Relaxed structures: CdIn2Se4

In CdIn2Se4, one Cd atom in 4 was replaced by Ga, Ag or Au. All runs used one cell of 28 atoms, in which the atoms and the lattice relaxed.

Ga substituting for Cd in CdIn2Se4 (P-42m), 1 in 4, relaxed in PBEsol (VASP):
{"group": "I-42m", "cell": {"a": 11.677, "c": 11.582}, "sites": [["Cd", "2b", 0, 0, 0.5], ["Cd", "4c", 0, 0.5, 0], ["Ga", "2a", 0, 0, 0], ["In", "16j", 0.0038, 0.2506, 0.751], ["Se", "8i", 0.1279, 0.1279, 0.1066], ["Se", "8i", 0.1397, 0.1397, 0.6116], ["Se", "16j", 0.1372, 0.3583, 0.3868]]}

Ag substituting for Cd in CdIn2Se4 (P-42m), 1 in 4, relaxed in PBEsol (VASP):
{"group": "I-42m", "cell": {"a": 11.526, "c": 11.823}, "sites": [["Ag", "2a", 0, 0, 0], ["Cd", "2b", 0, 0, 0.5], ["Cd", "4c", 0, 0.5, 0], ["In", "16j", 0.0011, 0.2495, 0.2485], ["Se", "8i", 0.1361, 0.1361, 0.112], ["Se", "8i", 0.1387, 0.1387, 0.6152], ["Se", "16j", 0.1389, 0.3611, 0.386]]}

Au substituting for Cd in CdIn2Se4 (P-42m), 1 in 4, relaxed in PBEsol (VASP):
{"group": "I-42m", "cell": {"a": 11.547, "c": 11.712}, "sites": [["Au", "2a", 0, 0, 0], ["Cd", "2b", 0, 0, 0.5], ["Cd", "4c", 0, 0.5, 0], ["In", "16j", 0.0016, 0.249, 0.2458], ["Se", "8i", 0.1375, 0.1375, 0.106], ["Se", "8i", 0.1379, 0.1379, 0.6173], ["Se", "16j", 0.1382, 0.3598, 0.3864]]}
